Computed properties of Zr8Zn4In3Ga (Immm)

Zr8Zn4In3Ga was derived from Zr2ZnIn (I4/mmm) by replacing 25% of the In by Ga in an ordered pattern.

VASP relaxed the cell in PBEsol, with PBE PAW potentials (Zn, Ga_d, Zr_sv, In_d), a 450 eV cutoff, Gaussian smearing of 0.1 eV. That geometry also served for r2SCAN (VASP). A copy was also relaxed with the machine-learned potential MACE-MPA-0.

Computing times, on virtual CPUs of a shared Intel Xeon server
Method | k-points | One run
PBEsol (VASP) | 6×6×6 | 3.9 min on 8 CPUs
r2SCAN (VASP) | 6×6×6 | 6.8 min on 16 CPUs
MACE-MPA-0 | n/a | under 1 s on 1 CPU
One run is the wall time to compute the 16-atom cell from scratch, at fixed geometry with those k-points, plus any analysis of its bands, orbitals and charges, which differs between methods.

The density of states is a broadened average over interpolated bands, and can be 20% or more from the value at the Fermi level itself. The k-mesh alone changes the proportions of a cell here by 2.0%, so axial ratios and single lattice constants are uncertain by about that much.

The crystal is orthorhombic (Immm). Its primitive cell in fractional coordinates:
a, b, c = 6.071, 7.997, 7.997 Å; α, β, γ = 118.29°, 112.31°, 67.69°
Zn 0 0 0
Zn 0.2566 0.2434 0.7566
Zn 0.5 0.5 0.5
Zn 0.7434 0.7566 0.2434
Zr 0.8755 0.6164 0.8632
Zr 0.1245 0.8632 0.6164
Zr 0.3713 0.1368 0.3836
Zr 0.6287 0.3836 0.1368
Zr 0.3713 0.6164 0.8632
Zr 0.6287 0.8632 0.6164
Zr 0.8755 0.1368 0.3836
Zr 0.1245 0.3836 0.1368
Ga 0 0.5 0.5
In 0.2424 0.7576 0.2424
In 0.5 0 0
In 0.7576 0.2424 0.7576

At 0 K, MACE-MPA-0 finds no imaginary vibration in a supercell of 32 atoms.

Formation energy (eV/atom): PBEsol gives −0.350, MACE-MPA-0 gives −0.315
Volume per atom (Å³): PBEsol gives 19.17, MACE-MPA-0 gives 19.96
Bulk modulus (GPa): MACE-MPA-0 gives 91
Density of states within 0.4 eV of E_F (states/eV per atom): PBEsol gives 0.74, r2SCAN gives 0.68

It has no band gap in PBEsol, and the states at the Fermi level are mainly Zr d.